Relaxed structures: ZrSiO4

In ZrSiO4 at 6 GPa, every Zr atom was replaced by Ge, Nb, Sn or Hf. Each began in the structure of ZrSiO4, and the atoms and the lattice relaxed at 6 GPa within its symmetry.

ZrSiO4 (Cmmm), at 6 GPa, relaxed in PBE (VASP):
{"group": "Cmmm", "cell": {"a": 6.364, "b": 6.547, "c": 2.963}, "sites": [["O", "4h", 0.2232, 0.5, 0.5], ["O", "4i", 0, 0.1779, 0], ["Si", "2d", 0, 0, 0.5], ["Zr", "2b", 0, 0.5, 0]]}

NbSiO4 (Cmmm), at 6 GPa, relaxed in PBE (VASP):
{"group": "Cmmm", "cell": {"a": 6.417, "b": 6.532, "c": 2.766}, "sites": [["Nb", "2b", 0, 0.5, 0], ["O", "4g", 0.184, 0, 0], ["O", "4j", 0, 0.2695, 0.5], ["Si", "2d", 0, 0, 0.5]]}

SnSiO4 (Cmmm), at 6 GPa, relaxed in PBE (VASP):
{"group": "Cmmm", "cell": {"a": 6.274, "b": 6.436, "c": 2.96}, "sites": [["O", "4h", 0.22, 0.5, 0.5], ["O", "4i", 0, 0.1771, 0], ["Si", "2d", 0, 0, 0.5], ["Sn", "2b", 0, 0.5, 0]]}

HfSiO4 (Cmmm), at 6 GPa, relaxed in PBE (VASP):
{"group": "Cmmm", "cell": {"a": 6.323, "b": 6.502, "c": 2.952}, "sites": [["Hf", "2b", 0, 0.5, 0], ["O", "4h", 0.2213, 0.5, 0.5], ["O", "4i", 0, 0.179, 0], ["Si", "2d", 0, 0, 0.5]]}
